Relaxed structures: TaNb3As2P2

Biaxial strain was applied to TaNb3As2P2 in the (001) plane. Positive strain is tensile. Indices refer to the conventional cell of the ordered crystal (C2). The atoms and the rest of the lattice relaxed, so that the only stress is the imposed one.

TaNb3As2P2 (C2), +1.5% biaxial strain in the (001) plane, relaxed in r2SCAN (VASP):
{"group": "C2", "cell": {"a": 4.87, "b": 11.778, "c": 4.768, "beta": 90.48}, "sites": [["As", "2a", 0, 0.083, 0], ["As", "2b", 0, 0.583, 0.5], ["Nb", "2a", 0, 0.4947, 0], ["Nb", "4c", 0.2493, 0.2542, 0.7498], ["P", "4c", 0.2488, 0.8332, 0.7496], ["Ta", "2b", 0, 0.9949, 0.5]]}

TaNb3As2P2 (C2), +1.5% biaxial strain in the (001) plane, relaxed in PBEsol (VASP):
{"group": "C2", "cell": {"a": 4.847, "b": 11.625, "c": 4.747, "beta": 90.53}, "sites": [["As", "2a", 0, 0.083, 0], ["As", "2b", 0, 0.583, 0.5], ["Nb", "2a", 0, 0.495, 0], ["Nb", "4c", 0.2493, 0.2545, 0.7498], ["P", "4c", 0.2492, 0.8327, 0.75], ["Ta", "2b", 0, 0.9952, 0.5]]}

TaNb3As2P2 (C2), +3% biaxial strain in the (001) plane, relaxed in r2SCAN (VASP):
{"group": "C2", "cell": {"a": 4.942, "b": 11.952, "c": 4.739, "beta": 90.42}, "sites": [["As", "2a", 0, 0.0832, 0], ["As", "2b", 0, 0.5832, 0.5], ["Nb", "2a", 0, 0.4942, 0], ["Nb", "4c", 0.2493, 0.254, 0.7499], ["P", "4c", 0.2486, 0.8337, 0.7495], ["Ta", "2b", 0, 0.9944, 0.5]]}

TaNb3As2P2 (C2), +3% biaxial strain in the (001) plane, relaxed in PBEsol (VASP):
{"group": "C2", "cell": {"a": 4.918, "b": 11.797, "c": 4.718, "beta": 90.46}, "sites": [["As", "2a", 0, 0.0833, 0], ["As", "2b", 0, 0.5832, 0.5], ["Nb", "2a", 0, 0.4944, 0], ["Nb", "4c", 0.2494, 0.2543, 0.7498], ["P", "4c", 0.249, 0.8332, 0.7499], ["Ta", "2b", 0, 0.9946, 0.5]]}

TaNb3As2P2 (C2), +4.5% biaxial strain in the (001) plane, relaxed in r2SCAN (VASP):
{"group": "C2", "cell": {"a": 5.014, "b": 12.126, "c": 4.71, "beta": 90.36}, "sites": [["As", "2a", 0, 0.0834, 0], ["As", "2b", 0, 0.5835, 0.5], ["Nb", "2a", 0, 0.4937, 0], ["Nb", "4c", 0.2494, 0.2539, 0.7499], ["P", "4c", 0.2484, 0.8341, 0.7495], ["Ta", "2b", 0, 0.9938, 0.5]]}

TaNb3As2P2 (C2), +4.5% biaxial strain in the (001) plane, relaxed in PBEsol (VASP):
{"group": "C2", "cell": {"a": 4.99, "b": 11.969, "c": 4.69, "beta": 90.4}, "sites": [["As", "2a", 0, 0.0836, 0], ["As", "2b", 0, 0.5835, 0.5], ["Nb", "2a", 0, 0.4939, 0], ["Nb", "4c", 0.2494, 0.2541, 0.7499], ["P", "4c", 0.2489, 0.8337, 0.7499], ["Ta", "2b", 0, 0.9939, 0.5]]}

TaNb3As2P2 (C2), +4.5% biaxial strain in the (001) plane, other dimensions held, relaxed in r2SCAN (VASP):
{"group": "C2", "cell": {"a": 5.014, "b": 12.126, "c": 4.799, "beta": 90.57}, "sites": [["As", "2a", 0, 0.083, 0], ["As", "2b", 0, 0.583, 0.5], ["Nb", "2a", 0, 0.4941, 0], ["Nb", "4c", 0.2493, 0.2542, 0.7499], ["P", "4c", 0.2484, 0.8339, 0.7493], ["Ta", "2b", 0, 0.9942, 0.5]]}

TaNb3As2P2 (C2), +4.5% biaxial strain in the (001) plane, other dimensions held, relaxed in PBEsol (VASP):
{"group": "C2", "cell": {"a": 4.99, "b": 11.969, "c": 4.775, "beta": 90.62}, "sites": [["As", "2a", 0, 0.0831, 0], ["As", "2b", 0, 0.5831, 0.5], ["Nb", "2a", 0, 0.4942, 0], ["Nb", "4c", 0.2493, 0.2544, 0.7499], ["P", "4c", 0.2489, 0.8335, 0.7497], ["Ta", "2b", 0, 0.9944, 0.5]]}
